Tetragonal NbMoRh2Al4 from first principles

NbMoRh2Al4 was built from NbMoCu2Al4 (P-4m2; itself made from NbMoAl6 by substitution) by replacing Cu by Rh.

The geometry is from r2SCAN (500 eV cutoff) under symmetry constraints. Values from the hybrid HSE06, PBEsol and the machine-learned potential PET-OMat-S follow a separate relaxation.

Computing times, on virtual CPUs of a shared AMD EPYC server
Method | k-points | One run
r2SCAN | 10×10×4 | 81 s on 1 CPU
PBEsol | 10×10×4 | 44 s on 1 CPU
r2SCAN+SOC | 10×10×4 | 2.2 min on 1 CPU
HSE06 | 8×8×3 | 1.7 min on 2 CPUs
HSE12s | 8×8×3 | 2 min on 2 CPUs
PET-OMat-S | n/a | under 1 s on 1 CPU
One run is the wall time to compute the 8-atom cell from scratch, at fixed geometry with those k-points, plus any analysis of its bands, orbitals and charges, which differs between methods.

HSE06 tends to make a metal's bands too wide and its moments too large, so a GGA is often nearer to measurement. The density of states is a broadened average over interpolated bands, and can be 20% or more from the value at the Fermi level itself.

Tetragonal, P-4m2 (No. 115), with a = 3.770 Å, c = 8.423 Å
Al 1b (1/2, 1/2, 0), 1d (0, 0, 1/2), 2g (0, 1/2, 0.240)
Rh 2g (1/2, 0, 0.269)
Nb 1c (1/2, 1/2, 1/2)
Mo 1a (0, 0, 0)

Property | Method and value
Formation energy (eV/atom) | r2SCAN gives −0.426, HSE06 gives −0.489, PBEsol gives −0.385, PET-OMat-S gives −0.402
Volume per atom (Å³) | r2SCAN gives 14.96, HSE06 gives 14.90, PBEsol gives 14.79, PET-OMat-S gives 15.20
Bulk modulus (GPa) | PET-OMat-S gives 155
Density of states at E_F (states/eV per atom) | r2SCAN gives 0.67, HSE06 gives 0.46, PBEsol gives 0.74
Highest phonon at Γ (cm⁻¹) | PBEsol gives 393, PET-OMat-S gives 375

It has no band gap in r2SCAN. It has none in HSE06 or HSE12s either.

At 0 K, PBEsol finds an imaginary vibration in a supercell of 256 atoms, which may only come from too few k-points.